Crystal record: Ag7Au2 (I4/mmm)

Ag7Au2 was built from Ag7Cu2 (I4/mmm) by replacing Cu by Au.

Method
Structure relaxed by r2SCAN in the program VASP. Relaxed separately: PBEsol (VASP) and the machine-learned potential PET-OMat-S.

Computing times, on virtual CPUs of a shared Intel Xeon server
Method | k-points | One run
r2SCAN (VASP) | 11×11×11 | 3.5 min on 16 CPUs
PBEsol (VASP) | 11×11×11 | 2.6 min on 4 CPUs
PET-OMat-S | n/a | under 1 s on 1 CPU
One run is the wall time to compute the 9-atom cell from scratch, at fixed geometry with those k-points, plus any analysis of its bands, orbitals and charges, which differs between methods.

The density of states is a broadened average over interpolated bands, and can be 20% or more from the value at the Fermi level itself.

Properties
Formation energy (eV/atom): r2SCAN gives −0.040, PBEsol gives −0.031, PET-OMat-S gives −0.035
Volume per atom (Å³): r2SCAN gives 17.35, PBEsol gives 16.68, PET-OMat-S gives 17.83
Bulk modulus (GPa): PET-OMat-S gives 96
Density of states at E_F (states/eV per atom): r2SCAN gives 0.22, PBEsol gives 0.23

It has no band gap in r2SCAN. With 14×14×14 k-points in place of 11×11×11, r2SCAN gives a density of states at E_F of 0.27 states/eV per atom.

Stability
At 0 K, PET-OMat-S finds no imaginary vibration in a supercell of 36 atoms.

Structure
The crystal is tetragonal (I4/mmm). Its primitive cell in extended XYZ format, in Å:
9
Lattice="0 -2.883 0 -2.883 0 0 1.4415 -1.4415 -18.7838" pbc="T T T"
Au -1.441 -1.441 -14.607
Au 0 -2.883 -4.177
Ag 0 0 0
Ag -1.441 -1.441 -10.434
Ag 0 -2.883 -8.35
Ag -1.441 -1.441 -6.273
Ag 0 -2.883 -12.51
Ag -1.441 -1.441 -2.079
Ag 0 -2.883 -16.704